Relaxed structures: In3GaP3As

In In3GaP3As, a fraction x of the In atoms was replaced by Al. Every composition used one cell of 8 atoms with 3 of these sites, and the atoms and the lattice relaxed.

In3GaP3As (Cm), relaxed in PBE:
{"group": "Cm", "cell": {"a": 13.828, "b": 4.17, "c": 7.237, "beta": 99.91}, "sites": [["As", "2a", 0.0603, 0, 0.687], ["Ga", "2a", 0.2489, 0.5, 0.2488], ["In", "2a", 0.0013, 0, 0.0124], ["In", "2a", 0.2547, 0, 0.7515], ["In", "2a", 0.4946, 0, 0.486], ["P", "2a", 0.0729, 0.5, 0.1907], ["P", "2a", 0.3051, 0, 0.4179], ["P", "2a", 0.3121, 0.5, 0.9556]]}

AlIn2GaP3As (Cm), relaxed in PBE:
{"group": "Cm", "cell": {"a": 13.528, "b": 4.078, "c": 7.107, "beta": 99.98}, "sites": [["Al", "2a", 0.0015, 0, 0.0121], ["As", "2a", 0.0588, 0, 0.7026], ["Ga", "2a", 0.2466, 0.5, 0.2444], ["In", "2a", 0.2571, 0, 0.7566], ["In", "2a", 0.4952, 0, 0.4846], ["P", "2a", 0.066, 0.5, 0.171], ["P", "2a", 0.3023, 0, 0.4175], ["P", "2a", 0.3226, 0.5, 0.9612]]}

Al2InGaP3As (Cm), relaxed in PBE:
{"group": "Cm", "cell": {"a": 13.304, "b": 4.014, "c": 6.938, "beta": 99.88}, "sites": [["Al", "2a", 0.0027, 0.5, 0.5077], ["Al", "2a", 0.2473, 0.5, 0.2524], ["As", "2a", 0.4355, 0.5, 0.3287], ["Ga", "2a", 0.249, 0, 0.7444], ["In", "2a", 0.0015, 0, 0.9951], ["P", "2a", 0.1855, 0.5, 0.5627], ["P", "2a", 0.1974, 0, 0.0644], ["P", "2a", 0.4311, 0, 0.7945]]}

Al3GaP3As (Cm), relaxed in PBE:
{"group": "Cm", "cell": {"a": 13.042, "b": 3.935, "c": 6.81, "beta": 100.05}, "sites": [["Al", "2a", 0.0011, 0, 0.9932], ["Al", "2a", 0.0025, 0.5, 0.5083], ["Al", "2a", 0.245, 0.5, 0.2484], ["As", "2a", 0.4371, 0.5, 0.312], ["Ga", "2a", 0.2514, 0, 0.75], ["P", "2a", 0.1866, 0, 0.0603], ["P", "2a", 0.1882, 0.5, 0.5645], ["P", "2a", 0.4381, 0, 0.8134]]}
